Crystal record: Ba4Pd4Li3CuZn4 (R3m)

Ba4Pd4Li3CuZn4 was derived from BaPdAgZn (R3m) by replacing 75% of the Ag by Li in an ordered pattern, then replacing Ag by Cu.

The geometry is from r2SCAN (500 eV cutoff) under symmetry constraints. Values from the hybrid HSE06, PBEsol and the machine-learned potential PET-OMat-S follow a separate relaxation.

Computing times, on virtual CPUs of a shared AMD EPYC server
Method | k-points | One run
r2SCAN | 5×5×5 | 3.5 min on 1 CPU
PBEsol | 5×5×5 | 1.7 min on 1 CPU
HSE06 | 5×5×5 | 1.9 min on 12 CPUs
PET-OMat-S | n/a | under 1 s on 1 CPU
One run is the wall time to compute the 16-atom cell from scratch, at fixed geometry with those k-points, plus any analysis of its bands, orbitals and charges, which differs between methods.

HSE06 tends to make a metal's bands too wide and its moments too large, so a GGA is often nearer to measurement. The density of states is a broadened average over interpolated bands, and can be 20% or more from the value at the Fermi level itself.

Trigonal, R3m (No. 160, hexagonal axes), with a = 8.939 Å, c = 16.679 Å
Zn 9b (0.0043, 0.5022, 0.0082), 3a (0, 0, 0.0132)
Pd 3a (0, 0, 0.6900), 9b (0.1672, 0.3343, 0.0271)
Li 9b (0.5004, 0.0008, 0.3149)
Cu 3a (0, 0, 0.3132)
Ba 9b (0.3244, 0.1622, 0.1666), 3a (0, 0, 0.4958)

Formation energy (eV/atom): r2SCAN gives −0.406, HSE06 gives −0.457, PBEsol gives −0.366, PET-OMat-S gives −0.401
Volume per atom (Å³): r2SCAN gives 24.05, HSE06 gives 24.68, PBEsol gives 23.11, PET-OMat-S gives 24.76
Bulk modulus (GPa): r2SCAN gives 42, PBEsol gives 43, PET-OMat-S gives 36
Density of states within 0.4 eV of E_F (states/eV per atom): r2SCAN gives 0.50, HSE06 gives 0.44, PBEsol gives 0.52
Shear modulus (GPa): r2SCAN gives 15, PBEsol gives 16, PET-OMat-S gives 13
Debye temperature from elasticity (K): r2SCAN gives 188, PBEsol gives 193, PET-OMat-S gives 176
Highest phonon at Γ (cm⁻¹): PBEsol gives 365, PET-OMat-S gives 338

It has no band gap in r2SCAN. It has none in HSE06 either.

At 0 K, PBEsol finds no imaginary vibration at the zone centre.